Computed properties of Ge2BiCl (Amm2)

Ge2BiCl was built from Sn2AsBr (Amm2; itself made from SnS by substitution) by replacing Sn by Ge, then replacing Br by Cl, then replacing As by Bi.

rVV10: plane-wave DFT (VASP), gave the structure

Computing times, on virtual CPUs of a shared Intel Xeon (Granite Rapids) server
Method | k-points | One run
rVV10 (VASP) | 9×10×10 | not given
r2SCAN (our DFT code) | 9×10×10 | 80 s on 1 CPU
One run is the wall time to compute the 4-atom cell from scratch, at fixed geometry with those k-points, plus any analysis of its bands, orbitals and charges, which differs between methods.

The cell's proportions changed by 31% as it relaxed. A machine-learned potential finds that this structure, once disturbed, distorts and gains at least 39 meV per atom. The Fermi velocity is from interpolated bands, which at times puts it 10 to 20% too low. The density of states is a broadened average over interpolated bands, and can be 20% or more from the value at the Fermi level itself. The geometry comes from the rVV10 functional, which tends to make lattice constants too large, by up to about 3%.

The crystal is orthorhombic (Amm2). Its primitive cell in JSON:
{"lattice_angstrom": [[3.4471, 0.0, 0.0], [0.0, 2.2919, 6.5908], [0.0, -2.2919, 6.5908]], "species": ["Bi", "Cl", "Ge", "Ge"], "fractional": [[0.0, 0.6643, 0.6643], [0.5, 0.3707, 0.3707], [0.5, 0.0716, 0.0716], [0.0, 0.8934, 0.8934]]}

Formation energy (eV/atom): rVV10 gives −0.112
Volume per atom (Å³): rVV10 gives 26.04
Density of states at E_F (states/eV per atom): rVV10 gives 0.48
Mean Fermi velocity (10⁵ m/s): rVV10 gives 5.4

It has no band gap in rVV10, and the states at the Fermi level are mainly Ge p and Bi p. With 12×13×13 k-points in place of 9×10×10, rVV10 gives a mean Fermi velocity of 5.9 × 10⁵ m/s.